Orthorhombic Ga5SeS4 from first principles

This crystal was derived from Sc5SeS4 (Immm) by replacing Sc by Ga.

Method
The geometry is from r2SCAN (500 eV cutoff) under symmetry constraints. Values from the hybrid HSE06 and PBEsol follow a separate relaxation.

Computing times, on virtual CPUs of a shared AMD EPYC server
Method | k-points | One run
r2SCAN | 8×8×8 | 1.9 min on 1 CPU
PBEsol | 8×8×8 | 62 s on 1 CPU
r2SCAN+SOC | 8×8×8 | 2.5 min on 2 CPUs
HSE06 | 8×8×8 | 2 min on 16 CPUs
One run is the wall time to compute the 10-atom cell from scratch, at fixed geometry with those k-points, plus any analysis of its bands, orbitals and charges, which differs between methods.

r2SCAN: This metal's shear constants change too much with the k-mesh or smearing to give. The formation energy's elemental references include the S8 molecule. HSE06 tends to make a metal's bands too wide and its moments too large, so a GGA is often nearer to measurement. The density of states is a broadened average over interpolated bands, and can be 20% or more from the value at the Fermi level itself.

Structure
The crystal is orthorhombic (Immm). Its primitive cell in JSON:
{"lattice_angstrom": [[-3.688, 0.0, 0.0], [0.0, 0.0, -5.314], [1.844, -9.3582, 2.657]], "species": ["S", "S", "S", "S", "Ga", "Ga", "Ga", "Ga", "Ga", "Se"], "fractional": [[0.3962, 0.8962, 0.7924], [0.6038, 0.1038, 0.2076], [0.201, 0.701, 0.4019], [0.799, 0.299, 0.5981], [0.0, 0.0, 0.0], [0.8014, 0.8014, 0.6028], [0.1986, 0.1986, 0.3972], [0.6056, 0.6056, 0.2112], [0.3944, 0.3944, 0.7888], [0.0, 0.5, 0.0]]}

Properties
Formation energy (eV/atom): r2SCAN gives −0.431, HSE06 gives −0.376, PBEsol gives −0.443
Volume per atom (Å³): r2SCAN gives 18.34, HSE06 gives 18.38, PBEsol gives 17.93
Bulk modulus (GPa): r2SCAN gives 72, PBEsol gives 75
Density of states at E_F (states/eV per atom): r2SCAN gives 0.39, HSE06 gives 0.34, PBEsol gives 0.41

It has no band gap in r2SCAN, and the states at the Fermi level are mainly Ga s and S p. It has none in HSE06 either.

Stability
At 0 K, PBEsol finds no imaginary vibration at the zone centre.